KHf2Cl6 (P-31m)

This crystal was modelled from NaTi2Cl6 (P-31m) by replacing Ti by Hf, then replacing Na by K.

Method
Structure relaxed by r2SCAN in our DFT code. Relaxed separately: the hybrid HSE06 (our DFT code), PBEsol (VASP) and the machine-learned potential PET-OMat-S.

Computing times, on virtual CPUs of a shared AMD EPYC server
Method | k-points | One run
r2SCAN (our DFT code) | 6×6×5 | 57 s on 1 CPU
r2SCAN (VASP) | 6×6×5 | not given
PBEsol (VASP) | 6×6×5 | not given
v2-sregTM (VASP) | 6×6×5 | not given
r2SCAN (our DFT code, second run) | 6×6×5 | 61 s on 1 CPU
HSE06 (our DFT code) | 6×6×5 | 53 s on 8 CPUs
PET-OMat-S | n/a | under 1 s on 1 CPU
One run is the wall time to compute the 9-atom cell from scratch, at fixed geometry with those k-points, plus any analysis of its bands, orbitals and charges, which differs between methods.

A machine-learned potential finds that this structure, once disturbed, distorts and gains at least 56 meV per atom. HSE06 tends to make a metal's bands too wide and its moments too large, so a GGA is often nearer to measurement. The density of states is a broadened average over interpolated bands, and can be 20% or more from the value at the Fermi level itself.

Structure
Trigonal, P-31m (No. 162), with a = 6.016 Å, c = 7.935 Å
K 1a (0, 0, 0)
Cl 6k (0, 0.3313, 0.304)
Hf 2d (1/3, 2/3, 1/2)

Properties
Property | r2SCAN | HSE06 | PBEsol | PET-OMat-S
Formation energy (eV/atom) | −1.793 | −1.621 | −1.634 | −1.742
Volume per atom (Å³) | 27.64 | 27.89 | 26.76 | 28.13
Density of states at E_F (states/eV per atom) | 0.89 | 0.64 | 0.84 | n/a
Highest phonon at Γ (cm⁻¹) | n/a | n/a | n/a | 281

It has no band gap in r2SCAN, and the states at the Fermi level are mainly Hf d. It has none in HSE06 either.

Stability
At 0 K, LDA in our DFT code finds it unstable, with imaginary vibration at the zone centre (down to 104i cm⁻¹).